Relaxed structures: Au8Ag3

Biaxial strain was applied to Au8Ag3 in the (001) plane. Positive strain is tensile. Indices refer to the conventional cell of the ordered crystal (C2/m). On the cubic axes of the simpler crystal in which Ag and Au aren't told apart, (001) is of the type {210}. The atoms and the rest of the lattice relaxed, so that the only stress is the imposed one.

Au8Ag3 (C2/m), relaxed in PBEsol (our DFT code):
{"group": "C2/m", "cell": {"a": 9.166, "b": 4.04, "c": 10.378, "beta": 104.9}, "sites": [["Ag", "2a", 0, 0, 0], ["Ag", "4i", 0.0908, 0, 0.6357], ["Au", "4i", 0.0451, 0.5, 0.8174], ["Au", "4i", 0.1358, 0.5, 0.4539], ["Au", "4i", 0.1824, 0, 0.2725], ["Au", "4i", 0.2268, 0.5, 0.0903]]}

Au8Ag3 (C2/m), relaxed in vdW-DF-cx (SIESTA):
{"group": "C2/m", "cell": {"a": 9.19, "b": 4.067, "c": 10.424, "beta": 104.96}, "sites": [["Ag", "2a", 0, 0, 0], ["Ag", "4i", 0.0907, 0, 0.6357], ["Au", "4i", 0.0452, 0.5, 0.8175], ["Au", "4i", 0.136, 0.5, 0.4541], ["Au", "4i", 0.1821, 0, 0.2726], ["Au", "4i", 0.227, 0.5, 0.0906]]}

Au8Ag3 (C2/m), -3% biaxial strain in the (001) plane, relaxed in r2SCAN (our DFT code):
{"group": "C2/m", "cell": {"a": 8.963, "b": 3.976, "c": 10.991, "beta": 104.34}, "sites": [["Ag", "2a", 0, 0, 0], ["Ag", "4i", 0.0907, 0, 0.6352], ["Au", "4i", 0.045, 0.5, 0.8175], ["Au", "4i", 0.1361, 0.5, 0.4538], ["Au", "4i", 0.1818, 0, 0.2722], ["Au", "4i", 0.2278, 0.5, 0.0907]]}

Au8Ag3 (C2/m), -3% biaxial strain in the (001) plane, relaxed in PBEsol (our DFT code):
{"group": "C2/m", "cell": {"a": 8.892, "b": 3.919, "c": 10.856, "beta": 104.15}, "sites": [["Ag", "2a", 0, 0, 0], ["Ag", "4i", 0.0906, 0, 0.6354], ["Au", "4i", 0.0451, 0.5, 0.8175], ["Au", "4i", 0.1362, 0.5, 0.4539], ["Au", "4i", 0.1822, 0, 0.2726], ["Au", "4i", 0.2275, 0.5, 0.0905]]}

Au8Ag3 (C2/m), -3% biaxial strain in the (001) plane, relaxed in vdW-DF-cx (SIESTA):
{"group": "C2/m", "cell": {"a": 8.914, "b": 3.945, "c": 10.892, "beta": 104.93}, "sites": [["Ag", "2a", 0, 0, 0], ["Ag", "4i", 0.0907, 0, 0.6358], ["Au", "4i", 0.045, 0.5, 0.8178], ["Au", "4i", 0.136, 0.5, 0.4541], ["Au", "4i", 0.1825, 0, 0.273], ["Au", "4i", 0.2273, 0.5, 0.0905]]}

Au8Ag3 (C2/m), -1.5% biaxial strain in the (001) plane, relaxed in r2SCAN (our DFT code):
{"group": "C2/m", "cell": {"a": 9.101, "b": 4.037, "c": 10.74, "beta": 104.85}, "sites": [["Ag", "2a", 0, 0, 0], ["Ag", "4i", 0.0908, 0, 0.6355], ["Au", "4i", 0.045, 0.5, 0.8174], ["Au", "4i", 0.1359, 0.5, 0.4539], ["Au", "4i", 0.1819, 0, 0.2722], ["Au", "4i", 0.2275, 0.5, 0.0905]]}

Au8Ag3 (C2/m), -1.5% biaxial strain in the (001) plane, relaxed in PBEsol (our DFT code):
{"group": "C2/m", "cell": {"a": 9.029, "b": 3.98, "c": 10.615, "beta": 104.9}, "sites": [["Ag", "2a", 0, 0, 0], ["Ag", "4i", 0.0908, 0, 0.6356], ["Au", "4i", 0.045, 0.5, 0.8174], ["Au", "4i", 0.1359, 0.5, 0.4539], ["Au", "4i", 0.1822, 0, 0.2725], ["Au", "4i", 0.2272, 0.5, 0.0904]]}

Au8Ag3 (C2/m), -1.5% biaxial strain in the (001) plane, relaxed in vdW-DF-cx (SIESTA):
{"group": "C2/m", "cell": {"a": 9.051, "b": 4.006, "c": 10.665, "beta": 105.2}, "sites": [["Ag", "2a", 0, 0, 0], ["Ag", "4i", 0.0908, 0, 0.6359], ["Au", "4i", 0.045, 0.5, 0.8177], ["Au", "4i", 0.1359, 0.5, 0.4542], ["Au", "4i", 0.1822, 0, 0.2727], ["Au", "4i", 0.2272, 0.5, 0.0905]]}

Au8Ag3 (C2/m), +1.5% biaxial strain in the (001) plane, relaxed in r2SCAN (our DFT code):
{"group": "C2/m", "cell": {"a": 9.379, "b": 4.16, "c": 10.222, "beta": 104.17}, "sites": [["Ag", "2a", 0, 0, 0], ["Ag", "4i", 0.0905, 0, 0.6359], ["Au", "4i", 0.045, 0.5, 0.8173], ["Au", "4i", 0.1358, 0.5, 0.4536], ["Au", "4i", 0.183, 0, 0.2726], ["Au", "4i", 0.2265, 0.5, 0.0901]]}

Au8Ag3 (C2/m), +1.5% biaxial strain in the (001) plane, relaxed in PBEsol (our DFT code):
{"group": "C2/m", "cell": {"a": 9.305, "b": 4.101, "c": 10.128, "beta": 104.28}, "sites": [["Ag", "2a", 0, 0, 0], ["Ag", "4i", 0.0907, 0, 0.6359], ["Au", "4i", 0.0451, 0.5, 0.8174], ["Au", "4i", 0.1358, 0.5, 0.4538], ["Au", "4i", 0.1826, 0, 0.2726], ["Au", "4i", 0.2266, 0.5, 0.0903]]}

Au8Ag3 (C2/m), +1.5% biaxial strain in the (001) plane, relaxed in vdW-DF-cx (SIESTA):
{"group": "C2/m", "cell": {"a": 9.328, "b": 4.128, "c": 10.155, "beta": 104.0}, "sites": [["Ag", "2a", 0, 0, 0], ["Ag", "4i", 0.0909, 0, 0.6357], ["Au", "4i", 0.0453, 0.5, 0.8175], ["Au", "4i", 0.136, 0.5, 0.4541], ["Au", "4i", 0.182, 0, 0.2725], ["Au", "4i", 0.227, 0.5, 0.0906]]}

Au8Ag3 (C2/m), +3% biaxial strain in the (001) plane, relaxed in r2SCAN (our DFT code):
{"group": "C2/m", "cell": {"a": 9.52, "b": 4.222, "c": 9.957, "beta": 103.35}, "sites": [["Ag", "2a", 0, 0, 0], ["Ag", "4i", 0.0906, 0, 0.6364], ["Au", "4i", 0.0447, 0.5, 0.8173], ["Au", "4i", 0.1354, 0.5, 0.4533], ["Au", "4i", 0.1842, 0, 0.2731], ["Au", "4i", 0.2257, 0.5, 0.0897]]}

Au8Ag3 (C2/m), +3% biaxial strain in the (001) plane, relaxed in PBEsol (our DFT code):
{"group": "C2/m", "cell": {"a": 9.445, "b": 4.162, "c": 9.837, "beta": 103.23}, "sites": [["Ag", "2a", 0, 0, 0], ["Ag", "4i", 0.0907, 0, 0.6362], ["Au", "4i", 0.0449, 0.5, 0.8174], ["Au", "4i", 0.1358, 0.5, 0.4537], ["Au", "4i", 0.1834, 0, 0.2728], ["Au", "4i", 0.2264, 0.5, 0.0901]]}

Au8Ag3 (C2/m), +3% biaxial strain in the (001) plane, relaxed in vdW-DF-cx (SIESTA):
{"group": "C2/m", "cell": {"a": 9.47, "b": 4.189, "c": 9.862, "beta": 102.78}, "sites": [["Ag", "2a", 0, 0, 0], ["Ag", "4i", 0.0909, 0, 0.6359], ["Au", "4i", 0.0452, 0.5, 0.8175], ["Au", "4i", 0.136, 0.5, 0.4541], ["Au", "4i", 0.1823, 0, 0.2725], ["Au", "4i", 0.2269, 0.5, 0.0905]]}

Au8Ag3 (C2/m), +3% biaxial strain in the (001) plane, other dimensions held, relaxed in r2SCAN (our DFT code):
{"group": "C2/m", "cell": {"a": 9.517, "b": 4.222, "c": 10.52, "beta": 105.39}, "sites": [["Ag", "2a", 0, 0, 0], ["Ag", "4i", 0.0908, 0, 0.6362], ["Au", "4i", 0.0448, 0.5, 0.8171], ["Au", "4i", 0.1359, 0.5, 0.4536], ["Au", "4i", 0.1828, 0, 0.2725], ["Au", "4i", 0.2263, 0.5, 0.0898]]}

Au8Ag3 (C2/m), +3% biaxial strain in the (001) plane, other dimensions held, relaxed in PBEsol (our DFT code):
{"group": "C2/m", "cell": {"a": 9.442, "b": 4.162, "c": 10.397, "beta": 105.31}, "sites": [["Ag", "2a", 0, 0, 0], ["Ag", "4i", 0.0908, 0, 0.6362], ["Au", "4i", 0.0449, 0.5, 0.8173], ["Au", "4i", 0.136, 0.5, 0.4537], ["Au", "4i", 0.1828, 0, 0.2725], ["Au", "4i", 0.2264, 0.5, 0.09]]}

Au8Ag3 (C2/m), +3% biaxial strain in the (001) plane, other dimensions held, relaxed in vdW-DF-cx (SIESTA):
{"group": "C2/m", "cell": {"a": 9.465, "b": 4.189, "c": 10.449, "beta": 105.39}, "sites": [["Ag", "2a", 0, 0, 0], ["Ag", "4i", 0.0908, 0, 0.6361], ["Au", "4i", 0.045, 0.5, 0.8175], ["Au", "4i", 0.136, 0.5, 0.4541], ["Au", "4i", 0.1822, 0, 0.2725], ["Au", "4i", 0.2269, 0.5, 0.0904]]}
